Relaxed structures: SnGeO4

One point defect at a time was put into SnGeO4: O vacancy (next to 1 Ge and 2 Sn); Sn vacancy. The perfect cell has 24 atoms. Its lattice was held, and the atoms relaxed.

A neutral O vacancy (next to 1 Ge and 2 Sn) in SnGeO4 (P2/c), 24-atom cell, relaxed in r2SCAN:
23
Lattice="0 4.7852 4.5542 0 5.1967 -4.5431 -5.5158 0.2058 -4.5486" pbc="T T T"
O -2.118 5.697 -5.684
O -4.894 5.563 -5.505
Ge -4.78 3.88 -4.719
Ge -4.691 8.955 -4.517
O -4.94 2.385 -3.574
O -0.55 4.867 -3.505
O -4.952 7.354 -3.526
O -2.058 7.173 -3.41
O -2.1 2.217 -3.336
Sn -3.679 6.156 -2.398
Sn -3.704 1.363 -2.293
Sn -1.879 3.938 -2.256
Sn -1.804 8.809 -2.26
O -3.471 3.053 -1.182
O -3.45 7.956 -1.203
O -0.636 2.855 -1.038
O -2.02 5.556 -1.036
O -0.563 7.862 -0.959
O -4.97 5.359 -0.95
Ge -0.839 1.234 -0.016
Ge -0.809 6.274 0.077
O -0.467 4.618 1.041
O -3.407 4.461 1.176

A neutral O vacancy (next to 1 Ge and 2 Sn) in SnGeO4 (P2/c), 24-atom cell, relaxed in PBEsol:
23
Lattice="0 4.7941 4.5629 0 5.2172 -4.5631 -5.5283 0.2116 -4.563" pbc="T T T"
O -2.136 5.718 -5.702
O -4.917 5.583 -5.535
Ge -4.772 3.899 -4.728
Ge -4.7 8.988 -4.544
O -4.962 2.4 -3.577
O -0.549 4.89 -3.515
O -4.974 7.391 -3.541
O -2.116 2.235 -3.356
O -2.078 7.202 -3.436
Sn -3.697 6.175 -2.417
Sn -3.718 1.37 -2.302
Sn -1.857 3.94 -2.255
Sn -1.803 8.839 -2.277
O -3.47 3.07 -1.198
O -3.445 7.975 -1.215
O -2.041 5.57 -1.05
O -0.618 2.856 -1.042
O -4.991 5.369 -0.96
O -0.556 7.879 -0.981
Ge -0.844 1.238 -0.014
Ge -0.814 6.292 0.066
O -0.459 4.639 1.045
O -3.406 4.476 1.17

A neutral Sn vacancy in SnGeO4 (P2/c), 24-atom cell, spin-polarized, relaxed in r2SCAN:
23
Lattice="0 4.7852 4.5542 0 5.1967 -4.5431 -5.5158 0.2058 -4.5486" pbc="T T T"
O -2.085 5.743 -5.693
O -4.918 5.612 -5.567
Ge -4.682 3.941 -4.605
Ge -4.682 8.948 -4.478
O -4.964 2.323 -3.54
O -0.619 4.818 -3.526
O -4.918 7.277 -3.516
O -3.438 4.544 -3.408
O -2.085 7.146 -3.391
Sn -3.606 1.494 -2.272
Sn -3.606 6.198 -2.269
Sn -1.844 8.837 -2.265
O -3.485 7.99 -1.226
O -3.438 3.148 -1.132
O -0.619 2.874 -1.015
O -4.964 5.369 -1.001
O -2.111 5.611 -1.014
O -0.587 7.937 -0.918
Ge -0.809 1.248 0.001
Ge -0.762 6.239 0.007
O -0.587 4.54 0.932
O -2.111 6.867 1.028
O -3.485 4.487 1.24

A neutral Sn vacancy in SnGeO4 (P2/c), 24-atom cell, spin-polarized, relaxed in PBEsol:
23
Lattice="0 4.7941 4.5629 0 5.2172 -4.5631 -5.5283 0.2116 -4.563" pbc="T T T"
O -2.085 5.777 -5.738
O -4.964 5.626 -5.609
Ge -4.721 3.93 -4.651
Ge -4.721 9.008 -4.476
O -2.153 2.129 -3.559
O -0.587 4.883 -3.562
O -4.956 2.357 -3.523
O -3.439 4.586 -3.53
O -4.964 7.311 -3.518
O -2.085 7.16 -3.388
Sn -3.622 6.188 -2.332
Sn -1.832 8.866 -2.282
Sn -3.622 1.532 -2.231
O -3.468 7.993 -1.262
O -0.587 2.837 -1.001
O -3.439 3.134 -1.033
O -4.956 5.363 -1.04
O -2.153 5.591 -1.004
O -0.579 7.926 -0.953
Ge -0.788 1.251 0
Ge -0.779 6.257 0
O -0.579 4.588 0.953
O -3.468 4.521 1.262
